Relaxed structures: MoCuAl2

One point defect at a time was put into MoCuAl2: Al-on-Mo antisite; N interstitial. The perfect cell has 32 atoms. Its lattice was held, and the atoms relaxed.

A neutral Al-on-Mo antisite in MoCuAl2 (Cmmm), 32-atom cell, relaxed in r2SCAN:
{"group": "Fmmm", "cell": {"a": 11.158, "b": 11.369, "c": 14.414}, "sites": [["Al", "4a", 0, 0, 0], ["Al", "32p", 0.1256, 0.1257, 0.3769], ["Al", "32p", 0.1272, 0.1249, 0.1286], ["Cu", "8d", 0.25, 0, 0.25], ["Cu", "8e", 0.25, 0.25, 0], ["Cu", "8h", 0, 0.2456, 0], ["Cu", "8i", 0, 0, 0.2556], ["Mo", "4b", 0, 0, 0.5], ["Mo", "8c", 0, 0.25, 0.25], ["Mo", "8f", 0.25, 0.25, 0.25], ["Mo", "8g", 0.2399, 0, 0]]}

A neutral Al-on-Mo antisite in MoCuAl2 (Cmmm), 32-atom cell, relaxed in PBEsol:
{"group": "Fmmm", "cell": {"a": 11.14, "b": 11.316, "c": 14.372}, "sites": [["Al", "4a", 0, 0, 0], ["Al", "32p", 0.1255, 0.1255, 0.3767], ["Al", "32p", 0.1273, 0.1252, 0.1286], ["Cu", "8d", 0.25, 0, 0.25], ["Cu", "8e", 0.25, 0.25, 0], ["Cu", "8h", 0, 0.2465, 0], ["Cu", "8i", 0, 0, 0.255], ["Mo", "4b", 0, 0, 0.5], ["Mo", "8c", 0, 0.25, 0.25], ["Mo", "8f", 0.25, 0.25, 0.25], ["Mo", "8g", 0.2402, 0, 0]]}

A neutral Al-on-Mo antisite in MoCuAl2 (Cmmm), 32-atom cell, relaxed in r2SCAN+rVV10:
{"group": "Fmmm", "cell": {"a": 11.14, "b": 11.35, "c": 14.372}, "sites": [["Al", "4a", 0, 0, 0], ["Al", "32p", 0.1255, 0.1257, 0.3768], ["Al", "32p", 0.1271, 0.1248, 0.1285], ["Cu", "8d", 0.25, 0, 0.25], ["Cu", "8e", 0.25, 0.25, 0], ["Cu", "8h", 0, 0.2456, 0], ["Cu", "8i", 0, 0, 0.2556], ["Mo", "4b", 0, 0, 0.5], ["Mo", "8c", 0, 0.25, 0.25], ["Mo", "8f", 0.25, 0.25, 0.25], ["Mo", "8g", 0.2404, 0, 0]]}

A neutral N interstitial in MoCuAl2 (Cmmm), 32-atom cell, relaxed in r2SCAN:
{"group": "Fmm2", "cell": {"a": 11.158, "b": 14.414, "c": 11.369}, "sites": [["Al", "8c", 0, 0.1222, 0.0029], ["Al", "8c", 0, 0.1244, 0.4976], ["Al", "8c", 0, 0.1268, 0.2499], ["Al", "8c", 0, 0.13, 0.7537], ["Al", "16e", 0.2455, 0.1298, 0.2523], ["Al", "16e", 0.2499, 0.126, 0.001], ["Cu", "8d", 0.1243, 0, 0.1263], ["Cu", "8d", 0.1431, 0, 0.6206], ["Cu", "16e", 0.1248, 0.2475, 0.8768], ["Mo", "8d", 0.1239, 0, 0.3727], ["Mo", "8d", 0.1298, 0, 0.878], ["Mo", "16e", 0.1227, 0.2479, 0.6244], ["N", "4a", 0, 0, 0.7365]]}

A neutral N interstitial in MoCuAl2 (Cmmm), 32-atom cell, relaxed in PBEsol:
{"group": "Fmm2", "cell": {"a": 11.14, "b": 14.372, "c": 11.316}, "sites": [["Al", "8c", 0, 0.1223, 0.0027], ["Al", "8c", 0, 0.1244, 0.4987], ["Al", "8c", 0, 0.1267, 0.2498], ["Al", "8c", 0, 0.1317, 0.7543], ["Al", "16e", 0.2459, 0.1294, 0.2522], ["Al", "16e", 0.25, 0.1256, 0.5007], ["Cu", "8d", 0.125, 0, 0.1258], ["Cu", "8d", 0.1412, 0, 0.621], ["Cu", "16e", 0.1251, 0.2482, 0.877], ["Mo", "8d", 0.1231, 0, 0.3729], ["Mo", "8d", 0.1294, 0, 0.877], ["Mo", "16e", 0.1235, 0.2482, 0.6242], ["N", "4a", 0, 0, 0.7371]]}

A neutral N interstitial in MoCuAl2 (Cmmm), 32-atom cell, relaxed in r2SCAN+rVV10:
{"group": "Fmm2", "cell": {"a": 11.14, "b": 14.372, "c": 11.35}, "sites": [["Al", "8c", 0, 0.1222, 0.0029], ["Al", "8c", 0, 0.1242, 0.4979], ["Al", "8c", 0, 0.1268, 0.2499], ["Al", "8c", 0, 0.1303, 0.7539], ["Al", "16e", 0.2456, 0.1298, 0.2523], ["Al", "16e", 0.2499, 0.1259, 0.0009], ["Cu", "8d", 0.1243, 0, 0.1263], ["Cu", "8d", 0.1431, 0, 0.6208], ["Cu", "16e", 0.1247, 0.2476, 0.8768], ["Mo", "8d", 0.1239, 0, 0.3727], ["Mo", "8d", 0.1297, 0, 0.8779], ["Mo", "16e", 0.1228, 0.248, 0.6243], ["N", "4a", 0, 0, 0.7361]]}
